LiAgCO3 (P1)

LiAgCO3 was modelled from Ag2CO3 (P21/m) by replacing 50% of the Ag by Li in an ordered pattern, then rearranging the Li and Ag atoms into a pattern of space group P1.

How was it computed?
PBEsol: plane-wave DFT (VASP), gave the structure
HSE06@PBE: hybrid DFT (GPAW), at the PBEsol geometry

Computing times, on virtual CPUs of a shared server
Method | k-points | One run
PBEsol (VASP) | 5×4×3 | not given
r2SCAN (Quantum ESPRESSO) | 5×4×3 | 6.5 min on 16 CPUs
HSE06@PBE (GPAW) | 3×2×2 | not given
One run is the wall time to compute the 24-atom cell from scratch, at fixed geometry with those k-points, plus any analysis of its bands, orbitals and charges, which differs between methods.

An atom moved by 0.9 Å as the cell relaxed, so its bonds may not be those that it was built with. The cell's proportions changed by 45% as it relaxed. The formation energy's elemental references include diamond-cubic C.

What does the calculation predict?
Property | PBEsol | HSE06@PBE
Band gap (eV) | 1.89 | 3.45
Formation energy (eV/atom) | −1.339 | n/a
Volume per atom (Å³) | 11.93 | n/a

In PBEsol the gap is indirect; the valence edge is mainly Ag d and O p. The machine-learned potential MACE-MPA-0 disagrees on the volume per atom, giving 13.39 Å³. Local-orbital PBEsol+D3 in the program SIESTA disagrees on the volume per atom, giving 11.07 Å³.

What is known of its stability?
At 0 K, the machine-learned potential MACE-MPA-0 finds no imaginary vibration in a supercell of 48 atoms. In PBEsol another ordering, of space group P21/c, lies 11 meV/atom lower.

Where are the atoms?
Triclinic, P1 (No. 1), with a = 4.620 Å, b = 6.848 Å, c = 9.266 Å, α = 84.6°, β = 88.1°, γ = 79.0°
C (0.723, 0.067, 0.748), (0.740, 0.582, 0.749), (0.221, 0.941, 0.271), (0.313, 0.406, 0.233)
O (0.386, 0.903, 0.155), (0.407, 0.341, 0.112), (0.585, 0.095, 0.626), (0.604, 0.649, 0.630), (0.988, 0.958, 0.750), (0.009, 0.489, 0.756), (0.944, 0.006, 0.260), (0.075, 0.545, 0.237), (0.351, 0.913, 0.395), (0.451, 0.342, 0.352), (0.605, 0.139, 0.864), (0.583, 0.609, 0.868)
Li (0.304, 0.900, 0.606), (0.665, 0.084, 0.094), (0.664, 0.080, 0.416), (0.338, 0.392, 0.901)
Ag (0.252, 0.411, 0.561), (0.825, 0.605, 0.052), (0.781, 0.636, 0.412), (0.184, 0.909, 0.955)